Computed properties of BaYAgS2Te (Cmcm)

BaYAgS2Te was derived from BaYAgS2Se (Cmcm) by replacing Se by Te.

Method
The DFT code relaxed the cell in r2SCAN, with the DFT code's soft PAW datasets, plane waves to 500 eV, Gaussian smearing of 0.02 eV. That geometry also served for the hybrid HSE06. A copy was also relaxed with PBEsol and the machine-learned potential PET-MAD-S 1.6.

Computing times, on virtual CPUs of a shared AMD EPYC server
Method | k-points | One run
r2SCAN | 7×7×3 | 2.4 min on 1 CPU
PBEsol | 7×7×3 | 68 s on 1 CPU
r2SCAN+D3(BJ)-ATM | 7×7×3 | 76 s on 1 CPU
HSE06 | 4×4×2 | 2 min on 2 CPUs
PET-MAD-S 1.6 | n/a | under 1 s on 1 CPU
One run is the wall time to compute the 12-atom cell from scratch, at fixed geometry with those k-points, plus any analysis of its bands, orbitals and charges, which differs between methods.

A machine-learned potential finds that this structure, once disturbed, distorts and gains at least 24 meV per atom. Spin-orbit coupling is left out of the properties listed below, though the crystal holds Te. The formation energy's elemental references include the S8 molecule.

Structure
data_BaYAgS2Te
_symmetry_space_group_name_H-M 'Cmcm'
_symmetry_Int_Tables_number 63
_cell_length_a 4.18
_cell_length_b 14.798
_cell_length_c 11.15
_cell_angle_alpha 90
_cell_angle_beta 90
_cell_angle_gamma 90
loop_
_atom_site_label
_atom_site_fract_x
_atom_site_fract_y
_atom_site_fract_z
S1 0 0.6169 0.0659
Te1 0 0.1021 0.75
Y1 0 0 0
Ag1 0 0.5181 0.25
Ba1 0 0.2143 0.25

Properties
Band gap (eV): r2SCAN gives 1.17, HSE06 gives 1.58, PBEsol gives 0.69
Formation energy (eV/atom): r2SCAN gives −1.721, PBEsol gives −1.508, PET-MAD-S 1.6 gives −1.740
Volume per atom (Å³): r2SCAN gives 28.74, PBEsol gives 27.45, PET-MAD-S 1.6 gives 28.65
Harmonic-mean electron mass (m_e): r2SCAN gives 0.816, PBEsol gives 0.720

In r2SCAN the gap is nearly direct.

Stability
At 0 K, r2SCAN finds no imaginary vibration at the zone centre, though PBEsol finds it unstable against strain.